Relaxed structures: NbPd6Cu

In NbPd6Cu, one Cu atom in 4 was replaced by Fe or Co. All runs used one cell of 32 atoms, in which the atoms and the lattice relaxed.

Fe substituting for Cu in NbPd6Cu (P4/mmm), 1 in 4, spin-polarized, relaxed in r2SCAN:
{"group": "I4/mmm", "cell": {"a": 7.816, "c": 15.482}, "sites": [["Cu", "2b", 0, 0, 0.5], ["Cu", "4c", 0, 0.5, 0], ["Fe", "2a", 0, 0, 0], ["Nb", "4d", 0, 0.5, 0.25], ["Nb", "4e", 0, 0, 0.2512], ["Pd", "8f", 0.25, 0.25, 0.25], ["Pd", "8h", 0.2471, 0.2471, 0], ["Pd", "16n", 0, 0.2491, 0.1258], ["Pd", "16n", 0, 0.2507, 0.3748]]}

Fe substituting for Cu in NbPd6Cu (P4/mmm), 1 in 4, spin-polarized, relaxed in PBEsol:
{"group": "I4/mmm", "cell": {"a": 7.758, "c": 15.365}, "sites": [["Cu", "2b", 0, 0, 0.5], ["Cu", "4c", 0, 0.5, 0], ["Fe", "2a", 0, 0, 0], ["Nb", "4d", 0, 0.5, 0.25], ["Nb", "4e", 0, 0, 0.251], ["Pd", "8f", 0.25, 0.25, 0.25], ["Pd", "8h", 0.2478, 0.2478, 0], ["Pd", "16n", 0, 0.2488, 0.1252], ["Pd", "16n", 0, 0.2507, 0.3751]]}

Co substituting for Cu in NbPd6Cu (P4/mmm), 1 in 4, spin-polarized, relaxed in r2SCAN:
{"group": "I4/mmm", "cell": {"a": 7.821, "c": 15.449}, "sites": [["Co", "2a", 0, 0, 0], ["Cu", "2b", 0, 0, 0.5], ["Cu", "4c", 0, 0.5, 0], ["Nb", "4d", 0, 0.5, 0.25], ["Nb", "4e", 0, 0, 0.2509], ["Pd", "8f", 0.25, 0.25, 0.25], ["Pd", "8h", 0.2478, 0.2478, 0], ["Pd", "16n", 0, 0.2498, 0.1259], ["Pd", "16n", 0, 0.25, 0.3749]]}

Co substituting for Cu in NbPd6Cu (P4/mmm), 1 in 4, spin-polarized, relaxed in PBEsol:
{"group": "I4/mmm", "cell": {"a": 7.755, "c": 15.351}, "sites": [["Co", "2a", 0, 0, 0], ["Cu", "2b", 0, 0, 0.5], ["Cu", "4c", 0, 0.5, 0], ["Nb", "4d", 0, 0.5, 0.25], ["Nb", "4e", 0, 0, 0.2511], ["Pd", "8f", 0.25, 0.25, 0.25], ["Pd", "8h", 0.2473, 0.2473, 0], ["Pd", "16n", 0, 0.2486, 0.1251], ["Pd", "16n", 0, 0.2505, 0.3753]]}
